Relaxed structures: Ti6IrBi

In Ti6IrBi at 6 GPa, every Ir atom was replaced by Co or Ru. Each began in the structure of Ti6IrBi, and the atoms and the lattice relaxed at 6 GPa within its symmetry.

Ti6IrBi (Pm-3), at 6 GPa, relaxed in PBEsol+SOC (our DFT code):
{"group": "Pm-3", "cell": {"a": 5.021}, "sites": [["Bi", "1b", 0.5, 0.5, 0.5], ["Ir", "1a", 0, 0, 0], ["Ti", "6f", 0, 0.5, 0.2345]]}

Ti6IrBi (Pm-3), at 6 GPa, relaxed in rMS-RPBEl (VASP):
{"group": "Pm-3", "cell": {"a": 5.077}, "sites": [["Bi", "1b", 0.5, 0.5, 0.5], ["Ir", "1a", 0, 0, 0], ["Ti", "6f", 0, 0.5, 0.236]]}

Ti6IrBi (Pm-3), at 6 GPa, relaxed in HSEsol+SOC (our DFT code):
{"group": "Pm-3", "cell": {"a": 5.016}, "sites": [["Bi", "1b", 0.5, 0.5, 0.5], ["Ir", "1a", 0, 0, 0], ["Ti", "6f", 0, 0.5, 0.2336]]}

Ti6CoBi (Pm-3), at 6 GPa, relaxed in r2SCAN (our DFT code):
{"group": "Pm-3", "cell": {"a": 5.022}, "sites": [["Bi", "1b", 0.5, 0.5, 0.5], ["Co", "1a", 0, 0, 0], ["Ti", "6f", 0, 0.5, 0.2314]]}

Ti6CoBi (Pm-3), at 6 GPa, relaxed in PBEsol (GPAW):
{"group": "Pm-3", "cell": {"a": 4.977}, "sites": [["Bi", "1b", 0.5, 0.5, 0.5], ["Co", "1a", 0, 0, 0], ["Ti", "6f", 0, 0.5, 0.232]]}

Ti6CoBi (Pm-3), at 6 GPa, relaxed in PBEsol+SOC (our DFT code):
{"group": "Pm-3", "cell": {"a": 4.975}, "sites": [["Bi", "1b", 0.5, 0.5, 0.5], ["Co", "1a", 0, 0, 0], ["Ti", "6f", 0, 0.5, 0.2314]]}

Ti6CoBi (Pm-3), at 6 GPa, relaxed in r2SCAN+SOC (our DFT code):
{"group": "Pm-3", "cell": {"a": 5.02}, "sites": [["Bi", "1b", 0.5, 0.5, 0.5], ["Co", "1a", 0, 0, 0], ["Ti", "6f", 0, 0.5, 0.2314]]}

Ti6CoBi (Pm-3), at 6 GPa, relaxed in rMS-RPBEl (VASP):
{"group": "Pm-3", "cell": {"a": 5.039}, "sites": [["Bi", "1b", 0.5, 0.5, 0.5], ["Co", "1a", 0, 0, 0], ["Ti", "6f", 0, 0.5, 0.2343]]}

Ti6CoBi (Pm-3), at 6 GPa, relaxed in HSE06 (our DFT code):
{"group": "Pm-3", "cell": {"a": 5.011}, "sites": [["Bi", "1b", 0.5, 0.5, 0.5], ["Co", "1a", 0, 0, 0], ["Ti", "6f", 0, 0.5, 0.2321]]}

Ti6CoBi (Pm-3), at 6 GPa, relaxed in HSEsol+SOC (our DFT code):
{"group": "Pm-3", "cell": {"a": 4.962}, "sites": [["Bi", "1b", 0.5, 0.5, 0.5], ["Co", "1a", 0, 0, 0], ["Ti", "6f", 0, 0.5, 0.2308]]}

Ti6RuBi (Pm-3), at 6 GPa, relaxed in r2SCAN (our DFT code):
{"group": "Pm-3", "cell": {"a": 5.073}, "sites": [["Bi", "1b", 0.5, 0.5, 0.5], ["Ru", "1a", 0, 0, 0], ["Ti", "6f", 0, 0.5, 0.2339]]}

Ti6RuBi (Pm-3), at 6 GPa, relaxed in PBEsol (GPAW):
{"group": "Pm-3", "cell": {"a": 5.025}, "sites": [["Bi", "1b", 0.5, 0.5, 0.5], ["Ru", "1a", 0, 0, 0], ["Ti", "6f", 0, 0.5, 0.2352]]}

Ti6RuBi (Pm-3), at 6 GPa, relaxed in PBEsol+SOC (our DFT code):
{"group": "Pm-3", "cell": {"a": 5.024}, "sites": [["Bi", "1b", 0.5, 0.5, 0.5], ["Ru", "1a", 0, 0, 0], ["Ti", "6f", 0, 0.5, 0.2346]]}

Ti6RuBi (Pm-3), at 6 GPa, relaxed in r2SCAN+SOC (our DFT code):
{"group": "Pm-3", "cell": {"a": 5.072}, "sites": [["Bi", "1b", 0.5, 0.5, 0.5], ["Ru", "1a", 0, 0, 0], ["Ti", "6f", 0, 0.5, 0.2338]]}

Ti6RuBi (Pm-3), at 6 GPa, relaxed in rMS-RPBEl (VASP):
{"group": "Pm-3", "cell": {"a": 5.085}, "sites": [["Bi", "1b", 0.5, 0.5, 0.5], ["Ru", "1a", 0, 0, 0], ["Ti", "6f", 0, 0.5, 0.2362]]}

Ti6RuBi (Pm-3), at 6 GPa, relaxed in HSE06 (our DFT code):
{"group": "Pm-3", "cell": {"a": 5.064}, "sites": [["Bi", "1b", 0.5, 0.5, 0.5], ["Ru", "1a", 0, 0, 0], ["Ti", "6f", 0, 0.5, 0.2331]]}

Ti6RuBi (Pm-3), at 6 GPa, relaxed in HSEsol+SOC (our DFT code):
{"group": "Pm-3", "cell": {"a": 5.02}, "sites": [["Bi", "1b", 0.5, 0.5, 0.5], ["Ru", "1a", 0, 0, 0], ["Ti", "6f", 0, 0.5, 0.2321]]}
